Co2PdNi2 (C2/m)

The starting structure is that of Ni (Fm-3m), with 2/5 of the Ni replaced by Co and 1/5 of the Ni replaced by Pd in one ordered arrangement.

Method
We optimised the atoms and lattice with plane-wave PBEsol in VASP, keeping the symmetry. We then ran r2SCAN (VASP) and mTASK (VASP) on the result. For comparison we relaxed it with the machine-learned potential PET-OMat-S.

Computing times, on virtual CPUs of a shared Intel Xeon server
Method | k-points | One run
PBEsol (VASP) | 14×14×14 | not given
r2SCAN (VASP) | 14×14×14 | not given
mTASK (VASP) | 14×14×14 | not given
PET-OMat-S | n/a | under 1 s on 1 CPU
PBEsol+DMFT (w2dynamics) | 14×14×14 | 14 min on 16 CPUs
One run is the wall time to compute the 5-atom cell from scratch, at fixed geometry with those k-points, plus any analysis of its bands, orbitals and charges, which differs between methods. DMFT's k-points and times are for primitive cells, which can have fewer atoms, and one run covers its bands and all the iterations of its loop.

mTASK is a more strongly nonlocal form of the meta-GGA TASK, made for the gaps of low-dimensional materials. The density of states is a broadened average over interpolated bands, and can be 20% or more from the value at the Fermi level itself. Bulk Co2PdNi2 was computed with parallel spins. At its relaxed geometry under PBEsol, one antiparallel start ends about 90 meV per magnetic atom higher, and no other order was tried.

Structure
The crystal is monoclinic (C2/m). Its primitive cell in extended XYZ format, in Å:
5
Lattice="0 -2.5383 0 -4.1554 1.2692 0.0257 -1.1002 1.2692 -5.3609" pbc="T T T"
Co -1.495 0 -3.131
Co -3.761 0 -2.204
Ni -3.334 1.269 -4.204
Ni -1.921 -1.269 -1.131
Pd 0 0 0

Properties
Property | Method and value
Formation energy (eV/atom) | PBEsol gives 0.041, PET-OMat-S gives 0.032
Spin moment per atom (μB) | PBEsol gives 1.00, r2SCAN gives 1.11, mTASK gives 1.17
Volume per atom (Å³) | PBEsol gives 11.32, PET-OMat-S gives 11.80
Bulk modulus (GPa) | PET-OMat-S gives 179
Density of states at E_F (states/eV per atom) | PBEsol gives 1.13, r2SCAN gives 0.98, mTASK gives 0.86

It has no band gap in PBEsol, and the states at the Fermi level are mainly Co d and Ni d. Dynamical mean-field theory (PBEsol+DMFT in w2dynamics; U = 7.3 eV and J = 0.88 eV on Co d; U = 8.5 eV and J = 0.93 eV on Ni d; U = 5.1 eV and J = 0.7 eV on Pd d) describes the paramagnet at 600 K. Such results depend on U and J. The paramagnet is a metal whose quasiparticles are damped, so its mass enhancement is rough. It has a mass enhancement of 2.7 and unscreened d moments of up to 1.2 μB.

Stability
At 0 K, PET-OMat-S finds no imaginary vibration in a supercell of 80 atoms. In PBEsol it is unstable against its elements.